LaTlF6 (Fm-3m)

This crystal was modelled from LaInF6 (Fm-3m) by replacing In by Tl.

We optimised the atoms and lattice with plane-wave r2SCAN in our DFT code, keeping the symmetry. We then ran the hybrid HSE06 (our DFT code) on the result. For comparison we relaxed it with PBEsol (VASP) and the machine-learned potential PET-MAD-S 1.6.

Computing times, on virtual CPUs of a shared AMD EPYC server
Method | k-points | One run
r2SCAN (our DFT code) | 5×5×5 | 22 s on 1 CPU
PBEsol (VASP) | 5×5×5 | not given
r2SCAN+D3(BJ) (our DFT code) | 5×5×5 | 15 s on 1 CPU
TASK (VASP) | 5×5×5 | not given
HISS (our DFT code) | 3×3×3 | 39 s on 1 CPU
HSE06 (our DFT code) | 3×3×3 | 35 s on 1 CPU
HSE06+BSE (VASP) | 4×4×4 | not given
PET-MAD-S 1.6 | n/a | 1.1 s on 1 CPU
One run is the wall time to compute the 8-atom cell from scratch, at fixed geometry with those k-points, plus any analysis of its bands, orbitals and charges, which differs between methods. The time of a method with +BSE in its name includes its semilocal bands and screening, but not the run whose gap it borrows.

Spin-orbit coupling is left out of the properties listed below, though the crystal holds Tl.

The crystal is cubic (Fm-3m). Its primitive cell in extended XYZ format, in Å:
8
Lattice="-3.1759 -3.1759 4.4914 -3.1759 3.1759 4.4914 -6.3518 0 0" pbc="T T T"
F -4.822 -1.53 4.491
F -7.882 1.53 4.491
F -4.822 1.53 4.491
F -7.882 -1.53 4.491
F -6.352 0 2.327
F -6.352 0 6.655
Tl -6.352 0 4.491
La 0 0 0

La has 6 F at 2.33 Å; Tl has 6 F at 2.16 Å.

At 0 K, r2SCAN finds a vibration that is very soft or unstable, though PBEsol in our DFT code finds no imaginary vibration at the zone centre.

Property | Method and value
Band gap (eV) | r2SCAN gives 4.79, HSE06 gives 6.08, PBEsol gives 4.02
Formation energy (eV/atom) | r2SCAN gives −3.139, PBEsol gives −2.930, PET-MAD-S 1.6 gives −3.153
Volume per atom (Å³) | r2SCAN gives 22.65, PBEsol gives 22.35, PET-MAD-S 1.6 gives 22.67
Mean static permittivity | r2SCAN gives 6.9, PBEsol gives 7.1
Bulk modulus (GPa) | PET-MAD-S 1.6 gives 67
Harmonic-mean electron mass (m_e) | r2SCAN gives 0.937
Harmonic-mean hole mass (m_e) | r2SCAN gives 1.02
Long-wavelength refractive index | r2SCAN gives 1.45, PBEsol gives 1.50

In r2SCAN the gap is indirect; the valence edge is mainly F p; the conduction edge is mainly Tl s and F p.